Relaxed structures: PtNi4

In PtNi4, the spins of the Ni atoms were started parallel, alternating in sign from one plane of Ni to the next, or absent. Indices refer to the conventional cell of the ordered crystal (I4/mmm). On the cubic axes of the simpler crystal in which Ni and Pt aren't told apart, (100) is of the type {110} and (110) is of the type {100}. The atoms, the lattice and the sizes of the moments relaxed in each state.

PtNi4 (I4/mmm), spins ferromagnetic, relaxed in PBEsol (VASP):
{"group": "I4/mmm", "cell": {"a": 2.591, "c": 17.053}, "sites": [["Ni", "4e", 0, 0, 0.2032], ["Ni", "4e", 0, 0, 0.3913], ["Pt", "2a", 0, 0, 0]]}

PtNi4 (I4/mmm), spins ferromagnetic, relaxed in LDA (our DFT code):
{"group": "I4/mmm", "cell": {"a": 2.571, "c": 16.827}, "sites": [["Ni", "4e", 0, 0, 0.2034], ["Ni", "4e", 0, 0, 0.3907], ["Pt", "2a", 0, 0, 0]]}

PtNi4 (I4/mmm), spins ferromagnetic, relaxed in r2SCAN (our DFT code):
{"group": "I4/mmm", "cell": {"a": 2.603, "c": 17.201}, "sites": [["Ni", "4e", 0, 0, 0.2028], ["Ni", "4e", 0, 0, 0.3913], ["Pt", "2a", 0, 0, 0]]}

PtNi4 (started in I4/mmm), spins alternating (110) planes, relaxed in PBEsol (VASP):
{"group": "Fmmm", "cell": {"a": 3.705, "b": 3.708, "c": 16.525}, "sites": [["Ni", "8i", 0, 0, 0.2039], ["Ni", "8i", 0, 0, 0.3899], ["Pt", "4a", 0, 0, 0]]}

PtNi4 (I4/mmm), no spin, relaxed in PBEsol (VASP):
{"group": "I4/mmm", "cell": {"a": 2.62, "c": 16.533}, "sites": [["Ni", "4e", 0, 0, 0.2039], ["Ni", "4e", 0, 0, 0.3899], ["Pt", "2a", 0, 0, 0]]}

PtNi4 (I4/mmm), no spin, relaxed in LDA (our DFT code):
{"group": "I4/mmm", "cell": {"a": 2.598, "c": 16.343}, "sites": [["Ni", "4e", 0, 0, 0.204], ["Ni", "4e", 0, 0, 0.3894], ["Pt", "2a", 0, 0, 0]]}

PtNi4 (I4/mmm), no spin, relaxed in r2SCAN (our DFT code):
{"group": "I4/mmm", "cell": {"a": 2.641, "c": 16.44}, "sites": [["Ni", "4e", 0, 0, 0.2042], ["Ni", "4e", 0, 0, 0.389], ["Pt", "2a", 0, 0, 0]]}

PtNi4 (I4/mmm), no spin, relaxed in HSE06 (our DFT code):
{"group": "I4/mmm", "cell": {"a": 2.665, "c": 16.142}, "sites": [["Ni", "4e", 0, 0, 0.2042], ["Ni", "4e", 0, 0, 0.3893], ["Pt", "2a", 0, 0, 0]]}
